Relaxed structures: Cr3GaN

In Cr3GaN, every Ga atom was replaced by Al or In. Each began in the structure of Cr3GaN, and the atoms and the lattice relaxed within its symmetry.

Cr3AlN (Pm-3m), held on the lattice of Cr3GaN, spin-polarized, relaxed in PBEsol (VASP):
{"group": "Pm-3m", "cell": {"a": 3.777}, "sites": [["Al", "1a", 0, 0, 0], ["Cr", "3c", 0, 0.5, 0.5], ["N", "1b", 0.5, 0.5, 0.5]]}
